Computed properties of Sn2SiO4 (Fd-3m)

This crystal was derived from Mg2SiO4 (Fd-3m) by replacing Mg by Sn.

The geometry is from PBEsol (VASP, 520 eV cutoff) under symmetry constraints. Values from the machine-learned potential PET-OMat-S follow a separate relaxation.

Computing times, on virtual CPUs of a shared server
Method | k-points | One run
PBEsol (VASP) | 7×7×7 | 4.1 min on 1 CPU
PET-OMat-S | n/a | under 1 s on 1 CPU
One run is the wall time to compute the 14-atom cell from scratch, at fixed geometry with those k-points, plus any analysis of its bands, orbitals and charges, which differs between methods.

A machine-learned potential finds that this structure, once disturbed, distorts and gains at least 218 meV per atom. The density of states is a broadened average over interpolated bands, and can be 20% or more from the value at the Fermi level itself. The orbitals' densities at the program's own Fermi level add up to more than the PBEsol density of states. Two such values in three are over 10% too low, and some by half.

The crystal is cubic, Fd-3m (No. 227, origin choice 1), with a = 9.161 Å. Its sites are O 32e (0.105, 0.105, 0.395); Sn 16c (0.125, 0.125, 0.125); Si 8b (0, 0, 1/2).

Property | PBEsol | PET-OMat-S
Formation energy (eV/atom) | −1.697 | n/a
Volume per atom (Å³) | 13.73 | 14.26
Bulk modulus (GPa) | 132 | 121
Density of states within 0.4 eV of E_F (states/eV per atom) | 0.17 | n/a
Shear modulus (GPa) | 26 | 25
Debye temperature from elasticity (K) | 302 | 296
Highest phonon at Γ (cm⁻¹) | 780 | 764

It has no band gap in PBEsol, and the states at the Fermi level are mainly O p and Sn s.

At 0 K, PBEsol finds it unstable, with imaginary vibration at the zone centre (down to 116i cm⁻¹).